Relaxed structures: Re3B

A uniaxial stress strained Re3B along [100]. Positive strain is tensile. The atoms and the rest of the lattice relaxed, so that the only stress is the imposed one.

Re3B (Cmcm), unstable to distortion according to a learned potential, relaxed in PBEsol (VASP):
{"group": "Cmcm", "cell": {"a": 2.882, "b": 9.338, "c": 7.278}, "sites": [["B", "4c", 0, 0.2546, 0.25], ["Re", "4c", 0, 0.4247, 0.75], ["Re", "8f", 0, 0.1328, 0.5648]]}

Re3B (Cmcm), -0.5% uniaxial strain along [100], relaxed in PBEsol (VASP):
{"group": "Cmcm", "cell": {"a": 2.868, "b": 9.353, "c": 7.291}, "sites": [["B", "4c", 0, 0.2547, 0.25], ["Re", "4c", 0, 0.4247, 0.75], ["Re", "8f", 0, 0.1325, 0.565]]}

Re3B (Cmcm), -1% uniaxial strain along [100], relaxed in PBEsol (VASP):
{"group": "Cmcm", "cell": {"a": 2.853, "b": 9.368, "c": 7.304}, "sites": [["B", "4c", 0, 0.2548, 0.25], ["Re", "4c", 0, 0.4247, 0.75], ["Re", "8f", 0, 0.1322, 0.5652]]}

Re3B (Cmcm), -1.5% uniaxial strain along [100], relaxed in PBEsol (VASP):
{"group": "Cmcm", "cell": {"a": 2.839, "b": 9.383, "c": 7.316}, "sites": [["B", "4c", 0, 0.2549, 0.25], ["Re", "4c", 0, 0.4247, 0.75], ["Re", "8f", 0, 0.1319, 0.5654]]}

Re3B (Cmcm), -1.5% uniaxial strain along [100], other dimensions held, relaxed in PBEsol (VASP):
{"group": "Cmcm", "cell": {"a": 2.839, "b": 9.338, "c": 7.278}, "sites": [["B", "4c", 0, 0.2547, 0.25], ["Re", "4c", 0, 0.4249, 0.75], ["Re", "8f", 0, 0.1323, 0.565]]}
